Relaxed structures: Ba3Ru2NiO9

One point defect at a time was put into Ba3Ru2NiO9: Ni-on-Ru antisite; Ba vacancy (site 1 of 2); Ba vacancy (site 2 of 2). The perfect cell has 30 atoms. Its lattice was held, and the atoms relaxed.

Ba3Ru2NiO9 (P-3m1), spin-polarized, not the ground state, relaxed in r2SCAN:
{"group": "P-3m1", "cell": {"a": 5.679, "c": 6.96}, "sites": [["Ba", "1a", 0, 0, 0], ["Ba", "2d", "1/3", "2/3", 0.6653], ["Ni", "1b", 0, 0, 0.5], ["O", "3e", 0, 0.5, 0], ["O", "6i", 0.1715, 0.3431, 0.3272], ["Ru", "2d", "1/3", "2/3", 0.1739]]}

A neutral Ni-on-Ru antisite in Ba3Ru2NiO9 (P-3m1), 30-atom cell, spin-polarized, not the ground state, relaxed in r2SCAN:
30
Lattice="5.6794 0 0 -2.8397 4.9185 0 0 0 13.9204" pbc="T T T"
Ba 0 0 0.009
Ru 2.84 1.64 1.217
O 1.462 0.844 2.25
O 4.218 0.844 2.25
O 2.84 3.231 2.25
Ba 0 3.279 2.425
Ni 0 0 3.577
O 0 1.641 4.642
O -1.418 4.098 4.642
O 1.418 4.098 4.642
Ba 2.84 1.64 4.663
Ni 0 3.279 5.754
Ba 0 0 6.894
O 2.84 0.045 7.017
O 1.459 2.437 7.017
O 4.221 2.437 7.017
Ru 2.84 1.64 8.111
O 1.471 0.849 9.246
O 4.208 0.849 9.246
O 2.84 3.22 9.246
Ba 0 3.279 9.246
Ni 0 0 10.414
Ba 2.84 1.64 11.564
O 0 1.694 11.649
O -1.373 4.072 11.649
O 1.373 4.072 11.649
Ru 0 3.279 12.711
O 2.84 0.001 13.91
O 1.421 2.459 13.91
O 4.259 2.459 13.91

A neutral Ni-on-Ru antisite in Ba3Ru2NiO9 (P-3m1), 30-atom cell, spin-polarized, not the ground state, relaxed in PBEsol (doubtful):
30
Lattice="5.6209 0 0 -2.8105 4.8679 0 0 0 13.7795" pbc="T T T"
Ba 0 0 0.004
Ru 2.81 1.623 1.168
O 1.442 0.833 2.198
O 4.179 0.833 2.198
O 2.81 3.203 2.198
Ba 0 3.245 2.416
Ni 0 0 3.609
O 0 1.626 4.603
Ba 2.81 1.623 4.61
O -1.402 4.055 4.603
O 1.402 4.055 4.603
Ni 0 3.245 5.673
Ba 0 0 6.826
O 2.81 0.049 6.955
O 1.447 2.41 6.955
O 4.174 2.41 6.955
Ru 2.81 1.623 8.038
O 1.439 0.831 9.17
O 4.182 0.831 9.17
Ba 0 3.245 9.17
O 2.81 3.206 9.17
Ni 0 0 10.302
Ba 2.81 1.623 11.442
O 0 1.664 11.517
O -1.369 4.036 11.517
O 1.369 4.036 11.517
Ru 0 3.245 12.607
O -1.403 2.435 13.76
O 1.403 2.435 13.76
O 0 4.865 13.76

A neutral Ba vacancy (site 1 of 2) in Ba3Ru2NiO9 (P-3m1), 30-atom cell, spin-polarized, not the ground state, relaxed in r2SCAN (doubtful):
{"group": "P-3m1", "cell": {"a": 5.679, "c": 13.92}, "sites": [["Ba", "1b", 0, 0, 0.5], ["Ba", "2d", "1/3", "2/3", 0.174], ["Ba", "2d", "1/3", "2/3", 0.6685], ["Ni", "2c", 0, 0, 0.1361], ["O", "3e", 0, 0.5, 0], ["O", "3f", 0, 0.5, 0.5], ["O", "6i", 0.1778, 0.3555, 0.342], ["O", "6i", 0.1782, 0.3563, 0.8412], ["Ru", "2d", "1/3", "2/3", 0.4139], ["Ru", "2d", "1/3", "2/3", 0.926]]}

A neutral Ba vacancy (site 1 of 2) in Ba3Ru2NiO9 (P-3m1), 30-atom cell, spin-polarized, not the ground state, relaxed in PBEsol (doubtful):
{"group": "P-3m1", "cell": {"a": 5.621, "c": 13.78}, "sites": [["Ba", "1b", 0, 0, 0.5], ["Ba", "2d", "1/3", "2/3", 0.1738], ["Ba", "2d", "1/3", "2/3", 0.6709], ["Ni", "2c", 0, 0, 0.1562], ["O", "3e", 0, 0.5, 0], ["O", "3f", 0, 0.5, 0.5], ["O", "6i", 0.1771, 0.3542, 0.3418], ["O", "6i", 0.179, 0.358, 0.8393], ["Ru", "2d", "1/3", "2/3", 0.4168], ["Ru", "2d", "1/3", "2/3", 0.928]]}

A neutral Ba vacancy (site 2 of 2) in Ba3Ru2NiO9 (P-3m1), 30-atom cell, spin-polarized, not the ground state, relaxed in r2SCAN:
29
Lattice="5.6794 0 0 -2.8397 4.9185 0 0 0 13.9204" pbc="T T T"
Ba 0 0 0.064
Ru 2.84 1.64 1.268
O 1.483 0.856 2.237
O 4.196 0.856 2.237
O 2.84 3.206 2.237
Ni 0 0 3.419
Ba 2.84 1.64 4.573
O 0 1.668 4.702
O -1.395 4.085 4.702
O 1.395 4.085 4.702
Ru 0 3.279 5.663
O 2.84 0.003 6.947
O 1.422 2.458 6.947
O 4.257 2.458 6.947
Ba 0 0 6.974
Ru 2.84 1.64 8.147
O 1.465 0.846 9.233
O 4.215 0.846 9.233
O 2.84 3.227 9.233
Ba 0 3.279 9.302
Ni 0 0 10.475
Ba 2.84 1.64 11.609
O 0 1.699 11.684
O -1.368 4.069 11.684
O 1.368 4.069 11.684
Ru 0 3.279 12.799
O 2.84 0.035 13.894
O 1.451 2.442 13.894
O 4.229 2.442 13.894

A neutral Ba vacancy (site 2 of 2) in Ba3Ru2NiO9 (P-3m1), 30-atom cell, spin-polarized, not the ground state, relaxed in PBEsol (doubtful):
29
Lattice="5.6209 0 0 -2.8105 4.8679 0 0 0 13.7795" pbc="T T T"
Ba 0 0 0.043
Ru 2.81 1.623 1.192
O 1.467 0.847 2.23
O 4.153 0.847 2.23
O 2.81 3.173 2.23
Ni 0 0 3.235
Ba 2.81 1.623 4.489
O 0 1.627 4.704
O -1.401 4.054 4.704
O 1.401 4.054 4.704
Ru 0 3.245 5.623
Ba 0 0 6.908
O 2.81 0.001 6.885
O 1.406 2.433 6.885
O 4.215 2.433 6.885
Ru 2.81 1.623 8.045
O 1.439 0.831 9.156
O 4.181 0.831 9.156
Ba 0 3.245 9.222
O 2.81 3.206 9.156
Ni 0 0 10.363
Ba 2.81 1.623 11.454
O 0 1.667 11.557
O -1.367 4.034 11.557
O 1.367 4.034 11.557
Ru 0 3.245 12.68
O 2.81 0.035 13.767
O 1.436 2.416 13.767
O 4.185 2.416 13.767
